Relaxed structures: SnPdTe3Se

Biaxial strain was applied to SnPdTe3Se in the (0001) plane. Positive strain is tensile. The atoms and the rest of the lattice relaxed, so that the only stress is the imposed one.

SnPdTe3Se (P3m1), relaxed in r2SCAN (VASP):
{"group": "P3m1", "cell": {"a": 4.082, "c": 11.245}, "sites": [["Pd", "1a", 0, 0, 0.0037], ["Se", "1b", "1/3", "2/3", 0.1077], ["Sn", "1a", 0, 0, 0.4976], ["Te", "1b", "1/3", "2/3", 0.6617], ["Te", "1c", "2/3", "1/3", 0.3413], ["Te", "1c", "2/3", "1/3", 0.8881]]}

SnPdTe3Se (P3m1), -0.75% biaxial strain in the (0001) plane, relaxed in r2SCAN (VASP):
{"group": "P3m1", "cell": {"a": 4.051, "c": 11.384}, "sites": [["Pd", "1a", 0, 0, 0.0038], ["Se", "1b", "1/3", "2/3", 0.108], ["Sn", "1a", 0, 0, 0.4977], ["Te", "1b", "1/3", "2/3", 0.6599], ["Te", "1c", "2/3", "1/3", 0.3423], ["Te", "1c", "2/3", "1/3", 0.8884]]}

SnPdTe3Se (P3m1), -0.75% biaxial strain in the (0001) plane, relaxed in PBEsol (VASP):
{"group": "P3m1", "cell": {"a": 4.036, "c": 10.768}, "sites": [["Pd", "1a", 0, 0, 0.0089], ["Se", "1b", "1/3", "2/3", 0.1163], ["Sn", "1a", 0, 0, 0.4931], ["Te", "1b", "1/3", "2/3", 0.6683], ["Te", "1c", "2/3", "1/3", 0.3261], ["Te", "1c", "2/3", "1/3", 0.8872]]}

SnPdTe3Se (P3m1), +0.75% biaxial strain in the (0001) plane, relaxed in r2SCAN (VASP):
{"group": "P3m1", "cell": {"a": 4.113, "c": 11.109}, "sites": [["Pd", "1a", 0, 0, 0.004], ["Se", "1b", "1/3", "2/3", 0.1077], ["Sn", "1a", 0, 0, 0.4972], ["Te", "1b", "1/3", "2/3", 0.6629], ["Te", "1c", "2/3", "1/3", 0.34], ["Te", "1c", "2/3", "1/3", 0.8882]]}

SnPdTe3Se (P3m1), +0.75% biaxial strain in the (0001) plane, relaxed in PBEsol (VASP):
{"group": "P3m1", "cell": {"a": 4.097, "c": 10.565}, "sites": [["Pd", "1a", 0, 0, 0.009], ["Se", "1b", "1/3", "2/3", 0.1153], ["Sn", "1a", 0, 0, 0.4929], ["Te", "1b", "1/3", "2/3", 0.6689], ["Te", "1c", "2/3", "1/3", 0.3255], ["Te", "1c", "2/3", "1/3", 0.8884]]}

SnPdTe3Se (P3m1), +1.5% biaxial strain in the (0001) plane, relaxed in r2SCAN (VASP):
{"group": "P3m1", "cell": {"a": 4.143, "c": 10.976}, "sites": [["Pd", "1a", 0, 0, 0.0042], ["Se", "1b", "1/3", "2/3", 0.1077], ["Sn", "1a", 0, 0, 0.4969], ["Te", "1b", "1/3", "2/3", 0.6642], ["Te", "1c", "2/3", "1/3", 0.3388], ["Te", "1c", "2/3", "1/3", 0.8883]]}

SnPdTe3Se (P3m1), +1.5% biaxial strain in the (0001) plane, relaxed in PBEsol (VASP):
{"group": "P3m1", "cell": {"a": 4.127, "c": 10.458}, "sites": [["Pd", "1a", 0, 0, 0.0092], ["Se", "1b", "1/3", "2/3", 0.1149], ["Sn", "1a", 0, 0, 0.4928], ["Te", "1b", "1/3", "2/3", 0.6693], ["Te", "1c", "2/3", "1/3", 0.3249], ["Te", "1c", "2/3", "1/3", 0.889]]}

SnPdTe3Se (P3m1), +1.5% biaxial strain in the (0001) plane, other dimensions held, relaxed in r2SCAN (VASP):
{"group": "P3m1", "cell": {"a": 4.143, "c": 11.245}, "sites": [["Pd", "1a", 0, 0, 0.0011], ["Se", "1b", "1/3", "2/3", 0.1025], ["Sn", "1a", 0, 0, 0.4998], ["Te", "1b", "1/3", "2/3", 0.6636], ["Te", "1c", "2/3", "1/3", 0.3454], ["Te", "1c", "2/3", "1/3", 0.8876]]}

SnPdTe3Se (P3m1), +1.5% biaxial strain in the (0001) plane, other dimensions held, relaxed in PBEsol (VASP):
{"group": "P3m1", "cell": {"a": 4.127, "c": 10.668}, "sites": [["Pd", "1a", 0, 0, 0.0082], ["Se", "1b", "1/3", "2/3", 0.1127], ["Sn", "1a", 0, 0, 0.4936], ["Te", "1b", "1/3", "2/3", 0.6685], ["Te", "1c", "2/3", "1/3", 0.3277], ["Te", "1c", "2/3", "1/3", 0.8894]]}
